Crystal record: MgCu2ZnO4 (Pmmm)

MgCu2ZnO4 was modelled from Mg3ZnO4 (Pmmm; itself made from MgO by substitution) by replacing 66.7% of the Mg by Cu in an ordered pattern.

Method
The DFT code relaxed the cell in PBEsol, with the DFT code's soft PAW datasets, plane waves to 420 eV, Gaussian smearing of 0.1 eV.

Computing times, on virtual CPUs of a shared Intel Xeon (Granite Rapids) server
Method | k-points | One run
PBEsol | 12×8×6 | 94 s on 1 CPU
HSE06 | 7×5×3 | 3.4 min on 1 CPU
One run is the wall time to compute the 8-atom cell from scratch, at fixed geometry with those k-points, plus any analysis of its bands, orbitals and charges, which differs between methods.

A machine-learned potential finds that this structure, once disturbed, distorts and gains at least 28 meV per atom. The density of states is a broadened average over interpolated bands, and can be 20% or more from the value at the Fermi level itself.

Properties
Formation energy (eV/atom): PBEsol gives −1.277
Volume per atom (Å³): PBEsol gives 9.30
Bulk modulus (GPa): PBEsol gives 187
Density of states within 0.4 eV of E_F (states/eV per atom): PBEsol gives 0.35
Shear modulus (GPa): PBEsol gives 66

It has no band gap in PBEsol, and the states at the Fermi level are mainly Cu d and O p.

Structure
The crystal is orthorhombic, Pmmm (No. 47), with a = 2.984 Å, b = 4.192 Å, c = 5.947 Å. Its sites are O 1e (0, 1/2, 0), 2s (1/2, 0, 0.246), 1g (0, 1/2, 1/2); Mg 1a (0, 0, 0); Cu 2t (1/2, 1/2, 0.249); Zn 1c (0, 0, 1/2).